IrAlCoCu (P3m1)

IrAlCoCu was built from IrRhCoCu (P3m1; itself made from RhCo3 by substitution) by replacing Rh by Al.

Method
r2SCAN: meta-GGA DFT (VASP), gave the structure
PBEsol: plane-wave DFT (GPAW), relaxed for itself
SevenNet-l3i5: machine-learned potential, relaxed for itself

Computing times, on virtual CPUs of a shared Intel Xeon server
Method | k-points | One run
r2SCAN (VASP) | 18×18×5 | not given
PBEsol (GPAW) | 18×18×5 | 2.1 min on 8 CPUs
revTPSS (VASP) | 18×18×5 | not given
SevenNet-l3i5 | n/a | under 1 s on 1 CPU
One run is the wall time to compute the 4-atom cell from scratch, at fixed geometry with those k-points, plus any analysis of its bands, orbitals and charges, which differs between methods.

r2SCAN tends to overstate a metal's moments. The Fermi velocity is from interpolated bands, which at times puts it 10 to 20% too low. The density of states is a broadened average over interpolated bands, and can be 20% or more from the value at the Fermi level itself. Bulk IrAlCoCu was computed with parallel spins. At its relaxed geometry under PBEsol, one antiparallel start ends about 30 meV per magnetic atom higher, and no other order was tried. That test may not hold for r2SCAN, which finds much larger moments.

Structure
data_IrAlCoCu
_symmetry_space_group_name_H-M 'P3m1'
_symmetry_Int_Tables_number 156
_cell_length_a 2.689
_cell_length_b 2.689
_cell_length_c 8.166
_cell_angle_alpha 90
_cell_angle_beta 90
_cell_angle_gamma 120
loop_
_atom_site_label
_atom_site_fract_x
_atom_site_fract_y
_atom_site_fract_z
Co1 0 0 0.2571
Cu1 0 0 0.7411
Al1 0.3333 0.6667 0.4933
Ir1 0.3333 0.6667 0.0086

Properties
Formation energy (eV/atom): r2SCAN gives −0.072, PBEsol gives −0.065, SevenNet-l3i5 gives −0.076
Spin moment per atom (μB): r2SCAN gives 0.45, PBEsol gives 0.29
Volume per atom (Å³): r2SCAN gives 12.78, PBEsol gives 12.58, SevenNet-l3i5 gives 13.02
Bulk modulus (GPa): SevenNet-l3i5 gives 189
Density of states at E_F (states/eV per atom): r2SCAN gives 0.74, PBEsol gives 0.93
Mean Fermi velocity (10⁵ m/s): r2SCAN gives 3.2, PBEsol gives 2.3

It has no band gap in r2SCAN, and the states at the Fermi level are mainly Co d and Ir d.

Stability
At 0 K, SevenNet-l3i5 finds no imaginary vibration in a supercell of 64 atoms.